Relaxed structures: CoAl

One point defect at a time was put into CoAl: Co-on-Al antisite; Co vacancy; Al-on-Co antisite. The perfect cell has 32 atoms. Its lattice was held, and the atoms relaxed.

A neutral Co-on-Al antisite in CoAl (Pm-3m), 32-atom cell, spin-polarized, relaxed in PBE (VASP):
{"group": "Fm-3m", "cell": {"a": 11.405}, "sites": [["Al", "4b", 0, 0, 0.5], ["Al", "8c", 0.25, 0.25, 0.25], ["Al", "24d", 0, 0.25, 0.25], ["Al", "24e", 0, 0, 0.2475], ["Co", "4a", 0, 0, 0], ["Co", "32f", 0.1248, 0.1248, 0.1248], ["Co", "32f", 0.1248, 0.1248, 0.3752]]}
